Trigonal RbScMnCl6 from first principles

This crystal was modelled from KScCoCl6 (P312) by replacing Co by Mn, then replacing K by Rb.

HSE06: hybrid DFT (our DFT code), gave the structure
r2SCAN: meta-GGA DFT (our DFT code), relaxed for itself
MACE-MPA-0: machine-learned potential, relaxed for itself

Computing times, on virtual CPUs of a shared Intel Xeon server
Method | k-points | One run
HSE06 (our DFT code) | 3×3×3 | 2.7 min on 2 CPUs
r2SCAN (our DFT code) | 5×5×4 | 3.6 min on 1 CPU
TASK (VASP) | 5×5×4 | not given
r2SCAN+rVV10 (our DFT code) | 5×5×4 | 1.9 min on 1 CPU
revPBE0 (our DFT code) | 3×3×3 | 2.2 min on 2 CPUs
MACE-MPA-0 | n/a | under 1 s on 1 CPU
PBEsol+DMFT (w2dynamics) | 6×6×4 | not given
One run is the wall time to compute the 9-atom cell from scratch, at fixed geometry with those k-points, plus any analysis of its bands, orbitals and charges, which differs between methods. Semilocal runs correct the energies, forces and stresses of HSE06 (our DFT code) and revPBE0 (our DFT code) for a coarse k-mesh, and a single run's time leaves them out. DMFT's k-points and times are for primitive cells, which can have fewer atoms, and one run covers its bands and all the iterations of its loop.

The formation energy's elemental references include antiferromagnetic fcc Mn. The HSE06 k-mesh is coarse, which can put its gap about 0.05 eV off. Bulk RbScMnCl6 was computed with parallel spins. At its relaxed geometry under PBEsol, the lower of two antiparallel starts ends within 15 meV per magnetic atom, so the true order is left open.

The crystal is trigonal (P312). Its primitive cell in fractional coordinates:
a, b, c = 6.596, 6.596, 7.347 Å; α, β, γ = 90°, 90°, 120°
Cl 0.994 0.3718 0.6954
Cl 0.6282 0.6222 0.6954
Cl 0.3778 0.006 0.6954
Cl 0.6282 0.006 0.3046
Cl 0.3778 0.3718 0.3046
Cl 0.994 0.6222 0.3046
Rb 0 0 0
Sc 0.6667 0.3333 0.5
Mn 0.3333 0.6667 0.5

Rb has 6 Cl at 3.34 Å; Sc has 6 Cl at 2.50 Å; Mn has 6 Cl at 2.55 Å.

At 0 K, HSE06 finds no imaginary vibration at the zone centre, though MACE-MPA-0 finds a vibration that is very soft or unstable.

Band gap (eV): HSE06 gives 4.68, r2SCAN gives 3.07
Formation energy (eV/atom): HSE06 gives −2.090, r2SCAN gives −2.171, MACE-MPA-0 gives −1.883
Spin moment per atom (μB): HSE06 gives 0.56, r2SCAN gives 0.56
Volume per atom (Å³): HSE06 gives 30.76, r2SCAN gives 30.17, MACE-MPA-0 gives 34.53
Bulk modulus (GPa): MACE-MPA-0 gives 17
Shear modulus (GPa): MACE-MPA-0 gives 3

Dynamical mean-field theory (PBEsol+DMFT in w2dynamics; U = 6.8 eV and J = 0.76 eV on Mn d; a static U of 4 eV on Cl p) describes the paramagnet at 600 K. Such results depend on U and J, and a gap is typically 0.6 eV off. The paramagnet is an insulator, whose states are 43% Mn d just below the gap and 0% just above. It has a gap of about 3.4 eV and unscreened d moments of up to 4.9 μB.